Relaxed structures: ZrTi2VC4

In ZrTi2VC4, one V atom in 4 was replaced by Mn or Nb. All runs used one cell of 32 atoms, in which the atoms and the lattice relaxed.

Mn substituting for V in ZrTi2VC4 (Pmmm), 1 in 4, spin-polarized, relaxed in PBE (VASP):
{"group": "Fmmm", "cell": {"a": 8.839, "b": 12.385, "c": 12.395}, "sites": [["C", "8d", 0.25, 0, 0.25], ["C", "8e", 0.25, 0.25, 0], ["C", "8f", 0.25, 0.25, 0.25], ["C", "8g", 0.2491, 0, 0.5], ["C", "16m", 0, 0.1144, 0.1256], ["C", "16m", 0, 0.1154, 0.3754], ["Mn", "4a", 0, 0, 0], ["Ti", "32p", 0.2495, 0.1213, 0.125], ["V", "4b", 0, 0, 0.5], ["V", "8i", 0, 0, 0.2519], ["Zr", "8c", 0, 0.25, 0.25], ["Zr", "8h", 0, 0.2489, 0]]}

Nb substituting for V in ZrTi2VC4 (Pmmm), 1 in 4, relaxed in PBE (VASP):
{"group": "Fmmm", "cell": {"a": 8.852, "b": 12.462, "c": 12.495}, "sites": [["C", "8d", 0.25, 0, 0.25], ["C", "8e", 0.25, 0.25, 0], ["C", "8f", 0.25, 0.25, 0.25], ["C", "8g", 0.2458, 0, 0.5], ["C", "16m", 0, 0.1252, 0.3849], ["C", "16m", 0, 0.1277, 0.1181], ["Nb", "4a", 0, 0, 0], ["Ti", "32p", 0.2491, 0.1257, 0.3781], ["V", "4b", 0, 0, 0.5], ["V", "8h", 0, 0.2489, 0.5], ["Zr", "8c", 0, 0.25, 0.25], ["Zr", "8i", 0, 0, 0.2516]]}
